Relaxed structures: ZnSe

The outermost plane of Se on both faces of a (110) film of ZnSe was replaced by O, S or Te. The film has 12 atoms in its cell. They relaxed, at the in-plane lattice that an earlier step gave it.

A (110) film of ZnSe, about 12 Å thick, relaxed in PBEsol (VASP):
12
Lattice="5.6381 0 0 0 3.9867 0 0 0 22.9668" pbc="T T F"
Se 4.254 0 6.317
Zn 3.144 1.993 6.999
Zn 5.531 0 8.376
Se 1.313 1.993 8.535
Se 4.16 0 10.44
Zn 2.74 1.993 10.539
Zn 5.559 0 12.428
Se 1.341 1.993 12.526
Se 4.132 0 14.432
Zn 2.712 1.993 14.59
Zn 0.325 0 15.967
Se 1.435 1.993 16.649

A (110) film of ZnSe, about 12 Å thick, with O for the outermost Se, relaxed in PBEsol (VASP):
12
Lattice="5.6381 0 0 0 3.9867 0 0 0 23.3303" pbc="T T F"
O 4.037 0 7.328
Zn 3.5 1.993 7.434
Zn 5.516 0 8.576
Se 1.318 1.993 8.568
Se 4.112 0 10.663
Zn 2.66 1.993 10.668
Zn 5.479 0 12.663
Se 1.292 1.993 12.667
Se 4.137 0 14.763
Zn 2.697 1.993 14.754
Zn 0.681 0 15.896
O 1.218 1.993 16.003

A (110) film of ZnSe, about 12 Å thick, with S for the outermost Se, relaxed in PBEsol (VASP):
12
Lattice="5.6381 0 0 0 3.9867 0 0 0 23.3303" pbc="T T F"
S 4.203 0 6.688
Zn 3.22 1.993 7.222
Zn 5.532 0 8.566
Se 1.314 1.993 8.688
Se 4.151 0 10.63
Zn 2.723 1.993 10.709
Zn 5.542 0 12.621
Se 1.332 1.993 12.7
Se 4.133 0 14.642
Zn 2.713 1.993 14.764
Zn 0.401 0 16.108
S 1.384 1.993 16.642

A (110) film of ZnSe, about 12 Å thick, with Te for the outermost Se, relaxed in PBEsol (VASP):
12
Lattice="5.6381 0 0 0 3.9867 0 0 0 23.3303" pbc="T T F"
Te 4.315 0 6.238
Zn 3.033 1.993 7.122
Zn 5.536 0 8.539
Se 1.315 1.993 8.757
Se 4.177 0 10.609
Zn 2.767 1.993 10.74
Zn 5.586 0 12.59
Se 1.358 1.993 12.721
Se 4.134 0 14.573
Zn 2.717 1.993 14.791
Zn 0.214 0 16.208
Te 1.496 1.993 17.092
